Monoclinic AgH4GaO4 from first principles

AgH4GaO4 was built from LiH4AlO4 (P2/m; itself made from H2CdO2 by substitution) by replacing Al by Ga, then replacing Li by Ag.

The geometry is from PBE+D3(BJ) (Quantum ESPRESSO, 50 Ry cutoff) under symmetry constraints. Single-point runs followed with the hybrid HSE06@PBE (GPAW), LAK (VASP) and PBE (GPAW).

Computing times, on virtual CPUs of a shared server
Method | k-points | One run
PBE+D3(BJ) (Quantum ESPRESSO) | 7×9×6 | not given
PBE (GPAW) | 7×9×6 | 5.8 min on 2 CPUs
LAK (VASP) | 7×9×6 | not given
HSE06@PBE (GPAW) | 4×5×3 | 8.1 min on 2 CPUs
One run is the wall time to compute the 10-atom cell from scratch, at fixed geometry with those k-points, plus any analysis of its bands, orbitals and charges, which differs between methods.

A machine-learned potential finds that this structure, once disturbed, distorts and gains at least 58 meV per atom.

Monoclinic, P2/m (No. 10), with a = 4.532 Å, b = 3.172 Å, c = 6.401 Å, β = 91.0°
H 2m (0.446, 0, 0.263), 2n (0.559, 1/2, 0.131)
Ag 1f (0, 1/2, 1/2)
O 2m (0.230, 0, 0.259), 2n (0.776, 1/2, 0.128)
Ga 1a (0, 0, 0)

Ga has 6 O at 1.94 to 2.06 Å; Ag has 6 O at 2.46 to 2.57 Å.

Band gap (eV): PBE+D3(BJ) gives 0.99, HSE06@PBE gives 2.65, LAK gives 1.45, PBE gives 0.96
Formation energy (eV/atom): PBE+D3(BJ) gives −0.987
Volume per atom (Å³): PBE+D3(BJ) gives 9.20
Harmonic-mean electron mass (m_e): LAK gives 0.382, PBE gives 0.361
Harmonic-mean hole mass (m_e): LAK gives 2.62, PBE gives 2.58

In PBE+D3(BJ) the gap is indirect; the valence edge is mainly Ag d and O p.